Relaxed structures: CaLaPdZn2

Biaxial strain was applied to CaLaPdZn2 in the (100) plane. Positive strain is tensile. Indices refer to the conventional cell of the ordered crystal (Imm2). The atoms and the rest of the lattice relaxed, so that the only stress is the imposed one.

CaLaPdZn2 (Imm2), relaxed in PBEsol:
{"group": "Imm2", "cell": {"a": 4.676, "b": 5.006, "c": 9.268}, "sites": [["Ca", "2a", 0, 0, 0.3082], ["La", "2a", 0, 0, 0.6862], ["Pd", "2b", 0, 0.5, 0.5052], ["Zn", "4d", 0, 0.2492, 0.0002]]}

CaLaPdZn2 (Imm2), relaxed in r2SCAN+SOC:
{"group": "Imm2", "cell": {"a": 4.745, "b": 5.011, "c": 9.439}, "sites": [["Ca", "2a", 0, 0, 0.3092], ["La", "2a", 0, 0, 0.6853], ["Pd", "2b", 0, 0.5, 0.5044], ["Zn", "4d", 0, 0.2477, 0.0006]]}

CaLaPdZn2 (Imm2), relaxed in HSEsol:
{"group": "Imm2", "cell": {"a": 4.733, "b": 5.002, "c": 9.379}, "sites": [["Ca", "2a", 0, 0, 0.3092], ["La", "2a", 0, 0, 0.6847], ["Pd", "2b", 0, 0.5, 0.5042], ["Zn", "4d", 0, 0.2469, 0.001]]}

CaLaPdZn2 (Imm2), relaxed in HSE06:
{"group": "Imm2", "cell": {"a": 4.79, "b": 5.081, "c": 9.497}, "sites": [["Ca", "2a", 0, 0, 0.3093], ["La", "2a", 0, 0, 0.6843], ["Pd", "2b", 0, 0.5, 0.5039], ["Zn", "4d", 0, 0.2466, 0.0013]]}

CaLaPdZn2 (Imm2), -1.2% biaxial strain in the (100) plane, relaxed in r2SCAN:
{"group": "Imm2", "cell": {"a": 4.783, "b": 4.952, "c": 9.329}, "sites": [["Ca", "2a", 0, 0, 0.3086], ["La", "2a", 0, 0, 0.6862], ["Pd", "2b", 0, 0.5, 0.5037], ["Zn", "4d", 0, 0.2491, 0.0008]]}

CaLaPdZn2 (Imm2), -1.2% biaxial strain in the (100) plane, relaxed in PBEsol:
{"group": "Imm2", "cell": {"a": 4.713, "b": 4.947, "c": 9.156}, "sites": [["Ca", "2a", 0, 0, 0.3078], ["La", "2a", 0, 0, 0.6868], ["Pd", "2b", 0, 0.5, 0.5046], ["Zn", "4d", 0, 0.2502, 0.0004]]}

CaLaPdZn2 (Imm2), -1.2% biaxial strain in the (100) plane, relaxed in r2SCAN+SOC:
{"group": "Imm2", "cell": {"a": 4.781, "b": 4.951, "c": 9.326}, "sites": [["Ca", "2a", 0, 0, 0.3086], ["La", "2a", 0, 0, 0.6862], ["Pd", "2b", 0, 0.5, 0.5038], ["Zn", "4d", 0, 0.249, 0.0007]]}

CaLaPdZn2 (Imm2), -1.2% biaxial strain in the (100) plane, relaxed in HSE06:
{"group": "Imm2", "cell": {"a": 4.827, "b": 5.019, "c": 9.383}, "sites": [["Ca", "2a", 0, 0, 0.3087], ["La", "2a", 0, 0, 0.6853], ["Pd", "2b", 0, 0.5, 0.5032], ["Zn", "4d", 0, 0.2482, 0.0014]]}

CaLaPdZn2 (Imm2), +1.2% biaxial strain in the (100) plane, relaxed in r2SCAN:
{"group": "Imm2", "cell": {"a": 4.707, "b": 5.072, "c": 9.556}, "sites": [["Ca", "2a", 0, 0, 0.3097], ["La", "2a", 0, 0, 0.6846], ["Pd", "2b", 0, 0.5, 0.5049], ["Zn", "4d", 0, 0.2465, 0.0005]]}

CaLaPdZn2 (Imm2), +1.2% biaxial strain in the (100) plane, relaxed in PBEsol:
{"group": "Imm2", "cell": {"a": 4.635, "b": 5.067, "c": 9.378}, "sites": [["Ca", "2a", 0, 0, 0.3084], ["La", "2a", 0, 0, 0.6856], ["Pd", "2b", 0, 0.5, 0.5058], ["Zn", "4d", 0, 0.2482, 0.0001]]}

CaLaPdZn2 (Imm2), +1.2% biaxial strain in the (100) plane, relaxed in r2SCAN+SOC:
{"group": "Imm2", "cell": {"a": 4.706, "b": 5.071, "c": 9.553}, "sites": [["Ca", "2a", 0, 0, 0.3097], ["La", "2a", 0, 0, 0.6845], ["Pd", "2b", 0, 0.5, 0.5049], ["Zn", "4d", 0, 0.2464, 0.0004]]}

CaLaPdZn2 (Imm2), +1.2% biaxial strain in the (100) plane, relaxed in HSE06:
{"group": "Imm2", "cell": {"a": 4.75, "b": 5.141, "c": 9.611}, "sites": [["Ca", "2a", 0, 0, 0.3097], ["La", "2a", 0, 0, 0.6836], ["Pd", "2b", 0, 0.5, 0.5045], ["Zn", "4d", 0, 0.2453, 0.0011]]}

CaLaPdZn2 (Imm2), +2.4% biaxial strain in the (100) plane, relaxed in r2SCAN:
{"group": "Imm2", "cell": {"a": 4.665, "b": 5.132, "c": 9.669}, "sites": [["Ca", "2a", 0, 0, 0.3101], ["La", "2a", 0, 0, 0.6839], ["Pd", "2b", 0, 0.5, 0.5055], ["Zn", "4d", 0, 0.2453, 0.0003]]}

CaLaPdZn2 (Imm2), +2.4% biaxial strain in the (100) plane, relaxed in PBEsol:
{"group": "Imm2", "cell": {"a": 4.595, "b": 5.127, "c": 9.489}, "sites": [["Ca", "2a", 0, 0, 0.3086], ["La", "2a", 0, 0, 0.685], ["Pd", "2b", 0, 0.5, 0.5066], ["Zn", "4d", 0, 0.2472, 0.9999]]}

CaLaPdZn2 (Imm2), +2.4% biaxial strain in the (100) plane, relaxed in r2SCAN+SOC:
{"group": "Imm2", "cell": {"a": 4.664, "b": 5.131, "c": 9.666}, "sites": [["Ca", "2a", 0, 0, 0.3101], ["La", "2a", 0, 0, 0.6838], ["Pd", "2b", 0, 0.5, 0.5056], ["Zn", "4d", 0, 0.2452, 0.0002]]}

CaLaPdZn2 (Imm2), +2.4% biaxial strain in the (100) plane, relaxed in HSEsol:
{"group": "Imm2", "cell": {"a": 4.653, "b": 5.121, "c": 9.606}, "sites": [["Ca", "2a", 0, 0, 0.3101], ["La", "2a", 0, 0, 0.6833], ["Pd", "2b", 0, 0.5, 0.5053], ["Zn", "4d", 0, 0.2443, 0.0007]]}

CaLaPdZn2 (Imm2), +2.4% biaxial strain in the (100) plane, relaxed in HSE06:
{"group": "Imm2", "cell": {"a": 4.705, "b": 5.202, "c": 9.725}, "sites": [["Ca", "2a", 0, 0, 0.31], ["La", "2a", 0, 0, 0.6831], ["Pd", "2b", 0, 0.5, 0.5049], ["Zn", "4d", 0, 0.2441, 0.001]]}

CaLaPdZn2 (Imm2), +2.4% biaxial strain in the (100) plane, other dimensions held, relaxed in r2SCAN:
{"group": "Imm2", "cell": {"a": 4.746, "b": 5.132, "c": 9.669}, "sites": [["Ca", "2a", 0, 0, 0.3105], ["La", "2a", 0, 0, 0.6827], ["Pd", "2b", 0, 0.5, 0.5055], ["Zn", "4d", 0, 0.2448, 0.0006]]}

CaLaPdZn2 (Imm2), +2.4% biaxial strain in the (100) plane, other dimensions held, relaxed in PBEsol:
{"group": "Imm2", "cell": {"a": 4.675, "b": 5.127, "c": 9.489}, "sites": [["Ca", "2a", 0, 0, 0.3092], ["La", "2a", 0, 0, 0.6839], ["Pd", "2b", 0, 0.5, 0.5065], ["Zn", "4d", 0, 0.2465, 0.0002]]}

CaLaPdZn2 (Imm2), +2.4% biaxial strain in the (100) plane, other dimensions held, relaxed in r2SCAN+SOC:
{"group": "Imm2", "cell": {"a": 4.745, "b": 5.131, "c": 9.666}, "sites": [["Ca", "2a", 0, 0, 0.3105], ["La", "2a", 0, 0, 0.6827], ["Pd", "2b", 0, 0.5, 0.5056], ["Zn", "4d", 0, 0.2447, 0.0006]]}

CaLaPdZn2 (Imm2), +2.4% biaxial strain in the (100) plane, other dimensions held, relaxed in HSE06:
{"group": "Imm2", "cell": {"a": 4.792, "b": 5.202, "c": 9.725}, "sites": [["Ca", "2a", 0, 0, 0.3103], ["La", "2a", 0, 0, 0.6818], ["Pd", "2b", 0, 0.5, 0.5052], ["Zn", "4d", 0, 0.2438, 0.0014]]}
